Relaxed structures: Hf4CN3

One point defect at a time was put into Hf4CN3: C-on-N antisite; H interstitial. The perfect cell has 32 atoms. Its lattice was held, and the atoms relaxed.

A neutral C-on-N antisite in Hf4CN3 (Pm-3m), 32-atom cell, relaxed in r2SCAN (VASP):
{"group": "I4/mmm", "cell": {"a": 9.083, "c": 9.083}, "sites": [["C", "2b", 0, 0, 0.5], ["C", "8h", 0.2488, 0.2488, 0], ["Hf", "4d", 0, 0.5, 0.25], ["Hf", "4e", 0, 0, 0.2534], ["Hf", "8f", 0.25, 0.25, 0.25], ["Hf", "8i", 0, 0.2504, 0], ["Hf", "8j", 0, 0.2478, 0.5], ["N", "2a", 0, 0, 0], ["N", "4c", 0, 0.5, 0], ["N", "16n", 0, 0.2511, 0.2491]]}

A neutral C-on-N antisite in Hf4CN3 (Pm-3m), 32-atom cell, relaxed in PBE (VASP):
{"group": "I4/mmm", "cell": {"a": 9.125, "c": 9.125}, "sites": [["C", "2b", 0, 0, 0.5], ["C", "8h", 0.2489, 0.2489, 0], ["Hf", "4d", 0, 0.5, 0.25], ["Hf", "4e", 0, 0, 0.253], ["Hf", "8f", 0.25, 0.25, 0.25], ["Hf", "8i", 0, 0.2503, 0], ["Hf", "8j", 0, 0.248, 0.5], ["N", "2a", 0, 0, 0], ["N", "4c", 0, 0.5, 0], ["N", "16n", 0, 0.2509, 0.2492]]}

A neutral H interstitial in Hf4CN3 (Pm-3m), 32-atom cell, relaxed in r2SCAN (VASP):
{"group": "R3m", "cell": {"a": 12.846, "c": 7.866}, "sites": [["C", "3a", 0, 0, 0.0119], ["C", "9b", 0.1671, 0.3342, 0.3335], ["H", "3a", 0, 0, 0.7446], ["Hf", "3a", 0, 0, 0.5051], ["Hf", "9b", 0.0834, 0.1668, 0.1672], ["Hf", "9b", 0.1645, 0.0823, 0.8311], ["Hf", "9b", 0.1675, 0.3351, 0.8334], ["Hf", "18c", 0.0007, 0.251, 0.5001], ["N", "9b", 0.0898, 0.1795, 0.6642], ["N", "9b", 0.1657, 0.0828, 0.3365], ["N", "18c", 0.0844, 0.4177, 0.665]]}

A neutral H interstitial in Hf4CN3 (Pm-3m), 32-atom cell, relaxed in PBE (VASP):
{"group": "R3m", "cell": {"a": 12.905, "c": 7.903}, "sites": [["C", "3a", 0, 0, 0.0113], ["C", "9b", 0.1671, 0.3341, 0.3333], ["H", "3a", 0, 0, 0.746], ["Hf", "3a", 0, 0, 0.5043], ["Hf", "9b", 0.0834, 0.1668, 0.1672], ["Hf", "9b", 0.1649, 0.0825, 0.8315], ["Hf", "9b", 0.1674, 0.3349, 0.8333], ["Hf", "18c", 0.0007, 0.251, 0.5001], ["N", "9b", 0.0893, 0.1786, 0.6641], ["N", "9b", 0.1658, 0.0829, 0.3364], ["N", "18c", 0, 0.2491, 0.9984]]}
